Relaxed structures: TaNbRu6

In TaNbRu6, one Ta atom in 4 was replaced by Hf or Pb. All runs used one cell of 32 atoms, in which the atoms and the lattice relaxed.

TaNbRu6 (I4/mmm), relaxed in r2SCAN:
{"group": "I4/mmm", "cell": {"a": 5.479, "c": 15.472}, "sites": [["Nb", "4e", 0, 0, 0.3755], ["Ru", "8f", 0.25, 0.25, 0.25], ["Ru", "8g", 0, 0.5, 0.125], ["Ru", "8h", 0.2493, 0.2493, 0], ["Ta", "4e", 0, 0, 0.1255]]}

TaNbRu6 (started in I4/mmm), relaxed in HSE06:
{"group": "Fmmm", "cell": {"a": 7.703, "b": 7.708, "c": 15.388}, "sites": [["Nb", "8i", 0, 0, 0.3756], ["Ru", "8c", 0, 0.25, 0.25], ["Ru", "8d", 0.25, 0, 0.25], ["Ru", "8g", 0.2495, 0, 0], ["Ru", "8h", 0, 0.2495, 0], ["Ru", "16j", 0.25, 0.25, 0.125], ["Ta", "8i", 0, 0, 0.1256]]}

Hf substituting for Ta in TaNbRu6 (I4/mmm), 1 in 4, relaxed in r2SCAN:
32
Lattice="5.4901 5.4901 0 5.4876 -5.4876 0 -2.745 -2.745 -7.7492" pbc="T T T"
Ru 1.351 -4.137 -7.72
Ru 4.134 -4.134 -7.726
Ru 1.353 -1.353 -7.726
Ru 4.137 -1.351 -7.72
Ru 6.862 -1.372 -7.744
Ru 4.116 1.374 -7.744
Ru 2.742 -5.486 -5.812
Ru 0.002 -2.746 -5.812
Ta 2.744 -2.744 -5.826
Ru 5.486 -2.742 -5.812
Nb 0 0 -5.824
Ru 2.746 -0.002 -5.812
Nb 5.489 0.001 -5.8
Ta 2.745 2.745 -5.803
Ru 1.395 -4.092 -3.904
Ru 4.113 -4.113 -3.88
Ru 1.374 -1.374 -3.88
Ru 4.092 -1.395 -3.904
Ru 6.883 -1.393 -3.898
Ru 1.373 1.373 -3.872
Ru 4.095 1.395 -3.898
Ru 4.117 4.117 -3.872
Ru 5.49 -2.785 -1.938
Nb 2.744 -2.744 -1.93
Ta 0 0 -1.944
Ru 2.703 0.003 -1.938
Hf 5.489 0.001 -1.941
Ru 8.275 0 -1.938
Nb 2.745 2.745 -1.93
Ru 5.487 2.787 -1.938
Ru 1.369 1.369 -0.002
Ru 4.121 4.121 -0.002

Hf substituting for Ta in TaNbRu6 (I4/mmm), 1 in 4, relaxed in PBEsol (doubtful: it relaxed to a cell whose proportions differ from the given one's by over 8%):
32
Lattice="5.4637 5.4637 0 5.4617 -5.4617 0 -2.7318 -2.7318 -7.7078" pbc="T T T"
Ru 1.343 -4.119 -7.681
Ru 4.117 -4.117 -7.686
Ru 6.826 -1.363 -7.704
Ru 1.345 -1.345 -7.686
Ru 4.119 -1.343 -7.681
Ru 4.099 1.365 -7.704
Ru 2.729 -5.46 -5.78
Ru 0.002 -2.733 -5.78
Ta 2.731 -2.731 -5.797
Ru 5.46 -2.729 -5.78
Nb 0 0 -5.79
Ru 2.733 -0.002 -5.78
Nb 5.463 0.001 -5.767
Ta 2.732 2.732 -5.775
Ru 1.388 -4.074 -3.881
Ru 4.093 -4.093 -3.858
Ru 1.368 -1.368 -3.858
Ru 4.074 -1.388 -3.881
Ru 6.849 -1.385 -3.875
Ru 1.367 1.367 -3.852
Ru 4.076 1.387 -3.875
Ru 4.097 4.097 -3.852
Ru 5.464 -2.769 -1.927
Nb 2.731 -2.731 -1.922
Ta 0 0 -1.932
Ru 2.693 0.002 -1.927
Hf 5.463 0.001 -1.929
Ru 8.233 0 -1.927
Nb 2.732 2.732 -1.922
Ru 5.462 2.771 -1.927
Ru 1.365 1.365 -0.002
Ru 4.098 4.098 -0.002

Hf substituting for Ta in TaNbRu6 (I4/mmm), 1 in 4, relaxed in HSE06:
32
Lattice="5.4637 5.4637 0 5.4567 -5.4567 0 -2.7319 -2.7319 -7.7047" pbc="T T T"
Ru 1.338 -4.119 -7.673
Ru 4.114 -4.114 -7.68
Ru 6.824 -1.36 -7.7
Ru 1.342 -1.342 -7.68
Ru 4.119 -1.338 -7.673
Ru 4.096 1.367 -7.7
Ru 2.723 -5.454 -5.778
Ru 0.002 -2.733 -5.778
Ta 2.728 -2.728 -5.794
Ru 5.454 -2.723 -5.778
Nb 0 0 -5.793
Ru 2.733 -0.002 -5.778
Nb 5.46 0.004 -5.766
Ta 2.732 2.732 -5.768
Ru 1.388 -4.069 -3.885
Ru 4.09 -4.09 -3.857
Ru 1.367 -1.367 -3.857
Ru 4.069 -1.388 -3.885
Ru 6.848 -1.384 -3.877
Ru 4.073 1.391 -3.877
Ru 1.367 1.367 -3.848
Ru 4.097 4.097 -3.848
Ru 5.462 -2.772 -1.927
Nb 2.728 -2.728 -1.918
Ta 0 0 -1.934
Ru 2.685 0.006 -1.927
Hf 5.46 0.004 -1.93
Ru 8.236 0.001 -1.927
Nb 2.732 2.732 -1.917
Ru 5.458 2.779 -1.927
Ru 1.365 1.365 -0.004
Ru 4.099 4.099 -0.004

Pb substituting for Ta in TaNbRu6 (I4/mmm), 1 in 4, relaxed in r2SCAN:
32
Lattice="5.497 5.497 0 5.4962 -5.4962 0 -2.7485 -2.7485 -7.7651" pbc="T T T"
Ru 1.354 -4.142 -7.723
Ru 4.145 -4.145 -7.719
Ru 1.351 -1.351 -7.719
Ru 4.142 -1.354 -7.723
Nb 5.497 0 -5.876
Ru 2.745 -5.493 -5.825
Ru 0.004 -2.751 -5.825
Ta 2.748 -2.748 -5.776
Ru 5.493 -2.745 -5.825
Nb 0 0 -5.833
Ru 2.751 -0.004 -5.825
Ta 2.748 2.748 -5.818
Ru 1.396 -4.1 -3.921
Ru 4.122 -4.122 -3.871
Ru 1.374 -1.374 -3.871
Ru 4.1 -1.396 -3.921
Ru 6.898 -1.401 -3.927
Ru 1.374 1.374 -3.875
Ru 4.096 1.401 -3.927
Ru 4.123 4.123 -3.875
Ru 5.502 -2.798 -1.941
Nb 2.748 -2.748 -1.94
Ta 0 0 -1.947
Ru 2.699 0.005 -1.941
Pb 5.497 0 -1.944
Ru 8.295 -0.005 -1.941
Nb 2.748 2.748 -1.938
Ru 5.492 2.798 -1.941
Ru 4.125 -4.125 -0.01
Ru 1.371 -1.371 -0.01
Ru 1.371 1.371 -0.007
Ru 4.126 4.126 -0.007

Pb substituting for Ta in TaNbRu6 (I4/mmm), 1 in 4, relaxed in PBEsol (doubtful: it relaxed to a cell whose proportions differ from the given one's by over 8%):
32
Lattice="5.4737 5.4737 0 5.466 -5.466 0 -2.7368 -2.7368 -7.7247" pbc="T T T"
Ru 1.342 -4.124 -7.684
Ru 4.126 -4.126 -7.68
Ru 1.34 -1.34 -7.68
Ru 4.124 -1.342 -7.684
Ru 2.727 -5.463 -5.793
Ru 0.003 -2.739 -5.793
Ta 2.733 -2.733 -5.759
Ru 5.463 -2.727 -5.793
Nb 0 0 -5.795
Ru 2.739 -0.003 -5.793
Nb 5.47 0.004 -5.832
Ta 2.737 2.737 -5.796
Ru 1.388 -4.078 -3.901
Ru 4.098 -4.098 -3.851
Ru 1.369 -1.369 -3.851
Ru 4.078 -1.388 -3.901
Ru 6.864 -1.39 -3.906
Ru 1.37 1.37 -3.854
Ru 4.076 1.398 -3.906
Ru 4.103 4.103 -3.854
Ru 5.473 -2.781 -1.93
Nb 2.733 -2.733 -1.93
Ta 0 0 -1.936
Ru 2.685 0.007 -1.93
Pb 5.47 0.004 -1.933
Ru 8.254 0 -1.93
Nb 2.737 2.737 -1.929
Ru 5.466 2.788 -1.93
Ru 4.098 -4.098 -0.011
Ru 1.368 -1.368 -0.011
Ru 1.37 1.37 -0.008
Ru 4.104 4.104 -0.008

Pb substituting for Ta in TaNbRu6 (I4/mmm), 1 in 4, relaxed in HSE06:
32
Lattice="5.4631 5.4631 0 5.4597 -5.4597 0 -2.7315 -2.7315 -7.7283" pbc="T T T"
Ru 1.346 -4.113 -7.69
Ru 4.116 -4.116 -7.684
Ru 1.344 -1.344 -7.684
Ru 4.113 -1.346 -7.69
Nb 5.461 0.002 -5.87
Ru 2.725 -5.456 -5.797
Ru 0.004 -2.735 -5.797
Ru 5.456 -2.725 -5.797
Nb 0 0 -5.814
Ru 2.735 -0.004 -5.797
Ta 2.732 2.732 -5.783
Ta 2.73 -2.73 -5.731
Ru 1.381 -4.079 -3.899
Ru 4.098 -4.098 -3.852
Ru 1.362 -1.362 -3.852
Ru 4.079 -1.381 -3.899
Ru 6.848 -1.385 -3.905
Ru 1.364 1.364 -3.855
Ru 4.075 1.388 -3.905
Ru 4.099 4.099 -3.855
Ru 5.468 -2.771 -1.931
Nb 2.73 -2.73 -1.933
Ta 0 0 -1.94
Ru 2.688 0.008 -1.931
Pb 5.461 0.002 -1.933
Ru 8.234 -0.005 -1.931
Nb 2.732 2.732 -1.929
Ru 5.455 2.775 -1.931
Ru 4.098 -4.098 -0.012
Ru 1.361 -1.361 -0.012
Ru 1.363 1.363 -0.008
Ru 4.1 4.1 -0.008
